Relaxed structures: V7Ru

Films of V7Ru with (100) faces were cut to different thicknesses. Each has the bulk's composition, and bare surfaces. Indices refer to the conventional cell of the ordered crystal (I4/mmm). On the cubic axes of the simpler crystal in which V and Ru aren't told apart, (100) is of the type {110}. The in-plane lattice was held at the bulk's, and all atoms relaxed.

The (100) surface of V7Ru (I4/mmm), 4.2 Å film, relaxed in r2SCAN:
16
Lattice="11.8986 0 0 0 4.2074 0 0 0 15.0901" pbc="T T F"
V 4.412 0 6.521
V 7.486 0 6.521
V 5.949 2.104 6.474
V 1.433 0 6.622
V 10.466 0 6.622
V 2.991 2.104 6.624
V 8.908 2.104 6.624
Ru 0 2.104 6.723
Ru 5.949 0 8.367
V 2.958 0 8.466
V 8.94 0 8.466
V 4.517 2.104 8.468
V 7.382 2.104 8.468
V 0 0 8.616
V 1.537 2.104 8.569
V 10.362 2.104 8.569

The (100) surface of V7Ru (I4/mmm), 4.2 Å film, relaxed in PBEsol:
16
Lattice="11.8143 0 0 0 4.1771 0 0 0 15.0901" pbc="T T F"
V 4.375 0 6.543
V 7.439 0 6.543
V 5.907 2.089 6.508
V 1.424 0 6.623
V 10.39 0 6.623
V 2.956 2.089 6.619
V 8.858 2.089 6.619
Ru 0 2.089 6.695
Ru 5.907 0 8.395
V 2.951 0 8.471
V 8.863 0 8.471
V 1.532 2.089 8.547
V 4.483 2.089 8.467
V 7.331 2.089 8.467
V 10.282 2.089 8.547
V 0 0 8.582

The (100) surface of V7Ru (I4/mmm), 6.3 Å film, relaxed in r2SCAN:
24
Lattice="11.8986 0 0 0 4.2074 0 0 0 17.1802" pbc="T T F"
V 1.45 0 6.547
V 4.443 0 6.508
V 7.455 0 6.508
V 10.449 0 6.547
V 5.949 2.104 6.52
Ru 0 2.104 6.615
V 3.038 2.104 6.556
V 8.86 2.104 6.556
V 0 0 8.59
V 2.942 0 8.59
Ru 5.949 0 8.59
V 8.957 0 8.59
V 1.533 2.104 8.59
V 4.464 2.104 8.59
V 7.435 2.104 8.59
V 10.365 2.104 8.59
V 1.45 0 10.633
V 10.449 0 10.633
Ru 0 2.104 10.565
V 3.038 2.104 10.624
V 8.86 2.104 10.624
V 4.443 0 10.672
V 7.455 0 10.672
V 5.949 2.104 10.66

The (100) surface of V7Ru (I4/mmm), 6.3 Å film, relaxed in PBEsol:
24
Lattice="11.8143 0 0 0 4.1771 0 0 0 17.1802" pbc="T T F"
V 4.411 0 6.525
V 7.403 0 6.525
V 5.907 2.089 6.539
V 1.449 0 6.562
V 10.366 0 6.562
Ru 0 2.089 6.622
V 3.01 2.089 6.561
V 8.804 2.089 6.561
V 0 0 8.59
V 2.927 0 8.59
Ru 5.907 0 8.59
V 8.888 0 8.59
V 1.522 2.089 8.59
V 4.428 2.089 8.59
V 7.387 2.089 8.59
V 10.292 2.089 8.59
V 1.449 0 10.618
V 10.366 0 10.618
Ru 0 2.089 10.558
V 3.01 2.089 10.619
V 5.907 2.089 10.641
V 8.804 2.089 10.619
V 4.411 0 10.656
V 7.403 0 10.656

The (100) surface of V7Ru (I4/mmm), 8.4 Å film, relaxed in r2SCAN:
32
Lattice="11.8986 0 0 0 4.2074 0 0 0 19.2704" pbc="T T F"
V 4.45 0 6.534
V 7.449 0 6.534
V 5.949 2.104 6.48
V 1.446 0 6.588
V 10.452 0 6.588
Ru 0 2.104 6.622
V 3.035 2.104 6.609
V 8.864 2.104 6.609
V 0 0 8.6
V 2.936 0 8.58
Ru 5.949 0 8.552
V 8.963 0 8.58
V 1.512 2.104 8.587
V 4.465 2.104 8.57
V 7.434 2.104 8.57
V 10.387 2.104 8.587
V 1.484 0 10.7
V 4.437 0 10.684
V 7.461 0 10.684
V 10.414 0 10.7
Ru 0 2.104 10.719
V 3.014 2.104 10.691
V 5.949 2.104 10.671
V 8.885 2.104 10.691
Ru 5.949 0 12.648
V 2.914 0 12.661
V 8.984 0 12.661
V 1.5 2.104 12.736
V 4.503 2.104 12.682
V 7.396 2.104 12.682
V 10.399 2.104 12.736
V 0 0 12.79

The (100) surface of V7Ru (I4/mmm), 8.4 Å film, relaxed in PBEsol:
32
Lattice="11.8143 0 0 0 4.1771 0 0 0 19.2704" pbc="T T F"
V 5.907 2.089 6.514
V 1.444 0 6.605
V 4.417 0 6.552
V 7.397 0 6.552
V 10.37 0 6.605
Ru 0 2.089 6.631
V 3.004 2.089 6.618
V 8.811 2.089 6.618
V 0 0 8.602
V 2.919 0 8.584
Ru 5.907 0 8.564
V 8.895 0 8.584
V 1.504 2.089 8.591
V 4.428 2.089 8.578
V 7.386 2.089 8.578
V 10.311 2.089 8.591
V 1.479 0 10.693
V 4.404 0 10.679
V 7.411 0 10.679
V 10.336 0 10.693
Ru 0 2.089 10.706
V 2.988 2.089 10.686
V 5.907 2.089 10.668
V 8.827 2.089 10.686
Ru 5.907 0 12.639
V 2.904 0 12.652
V 8.911 0 12.652
V 1.49 2.089 12.719
V 4.463 2.089 12.666
V 7.351 2.089 12.666
V 10.324 2.089 12.719
V 0 0 12.756

The (100) surface of V7Ru (I4/mmm), 10.5 Å film, relaxed in r2SCAN:
40
Lattice="11.8986 0 0 0 4.2074 0 0 0 21.3605" pbc="T T F"
V 4.449 0 6.531
V 7.45 0 6.531
V 5.949 2.104 6.478
V 1.448 0 6.575
V 10.451 0 6.575
Ru 0 2.104 6.606
V 3.045 2.104 6.598
V 8.853 2.104 6.598
V 0 0 8.571
V 2.934 0 8.587
Ru 5.949 0 8.563
V 8.965 0 8.587
V 1.511 2.104 8.583
V 4.47 2.104 8.584
V 7.429 2.104 8.584
V 10.388 2.104 8.583
V 1.494 0 10.68
V 4.456 0 10.68
V 7.443 0 10.68
V 10.404 0 10.68
Ru 0 2.104 10.68
V 3.03 2.104 10.68
V 5.949 2.104 10.68
V 8.868 2.104 10.68
V 0 0 12.79
V 2.934 0 12.773
Ru 5.949 0 12.798
V 8.965 0 12.773
V 1.511 2.104 12.777
V 4.47 2.104 12.776
V 7.429 2.104 12.776
V 10.388 2.104 12.777
V 1.448 0 14.786
V 4.449 0 14.83
V 7.45 0 14.83
V 10.451 0 14.786
Ru 0 2.104 14.754
V 3.045 2.104 14.763
V 8.853 2.104 14.763
V 5.949 2.104 14.882

The (100) surface of V7Ru (I4/mmm), 10.5 Å film, relaxed in PBEsol:
40
Lattice="11.8143 0 0 0 4.1771 0 0 0 21.3605" pbc="T T F"
V 5.907 2.089 6.513
V 1.447 0 6.597
V 4.417 0 6.55
V 7.398 0 6.55
V 10.367 0 6.597
Ru 0 2.089 6.624
V 3.014 2.089 6.613
V 8.801 2.089 6.613
V 0 0 8.584
V 2.918 0 8.596
Ru 5.907 0 8.577
V 8.896 0 8.596
V 1.502 2.089 8.595
V 4.433 2.089 8.596
V 7.381 2.089 8.596
V 10.312 2.089 8.595
V 1.488 0 10.68
V 4.419 0 10.68
V 7.395 0 10.68
V 10.326 0 10.68
Ru 0 2.089 10.68
V 3.003 2.089 10.68
V 5.907 2.089 10.68
V 8.811 2.089 10.68
V 0 0 12.776
V 2.918 0 12.764
Ru 5.907 0 12.783
V 8.896 0 12.764
V 1.502 2.089 12.765
V 4.433 2.089 12.764
V 7.381 2.089 12.764
V 10.312 2.089 12.765
Ru 0 2.089 14.736
V 3.014 2.089 14.747
V 8.801 2.089 14.747
V 1.447 0 14.764
V 4.417 0 14.81
V 7.398 0 14.81
V 10.367 0 14.764
V 5.907 2.089 14.847
